Relaxed structures: WSSe

In WSSe, every W atom was replaced by Mo or Re. Each began in the structure of WSSe, and the atoms and the lattice relaxed within its symmetry.

ReSSe (P3m1), unstable to distortion according to a learned potential, relaxed in PBE+D3(BJ) (VASP):
{"group": "P3m1", "cell": {"a": 3.158, "c": 24.89}, "sites": [["Re", "1b", "1/3", "2/3", 0.3757], ["Re", "1b", "1/3", "2/3", 0.877], ["Re", "1c", "2/3", "1/3", 0.126], ["Re", "1c", "2/3", "1/3", 0.6132], ["S", "1b", "1/3", "2/3", 0.0656], ["S", "1b", "1/3", "2/3", 0.5528], ["S", "1c", "2/3", "1/3", 0.3124], ["S", "1c", "2/3", "1/3", 0.4375], ["Se", "1b", "1/3", "2/3", 0.1994], ["Se", "1b", "1/3", "2/3", 0.6868], ["Se", "1c", "2/3", "1/3", 0.8061], ["Se", "1c", "2/3", "1/3", 0.9474]]}

ReSSe (P3m1), held on the lattice of WSSe, spin-polarized, relaxed in PBE+D3(BJ) (VASP):
{"group": "P3m1", "cell": {"a": 3.215, "c": 24.923}, "sites": [["Re", "1b", "1/3", "2/3", 0.3755], ["Re", "1b", "1/3", "2/3", 0.8763], ["Re", "1c", "2/3", "1/3", 0.1256], ["Re", "1c", "2/3", "1/3", 0.6149], ["S", "1b", "1/3", "2/3", 0.0666], ["S", "1b", "1/3", "2/3", 0.5559], ["S", "1c", "2/3", "1/3", 0.3138], ["S", "1c", "2/3", "1/3", 0.4356], ["Se", "1b", "1/3", "2/3", 0.1977], ["Se", "1b", "1/3", "2/3", 0.6869], ["Se", "1c", "2/3", "1/3", 0.8065], ["Se", "1c", "2/3", "1/3", 0.9446]]}
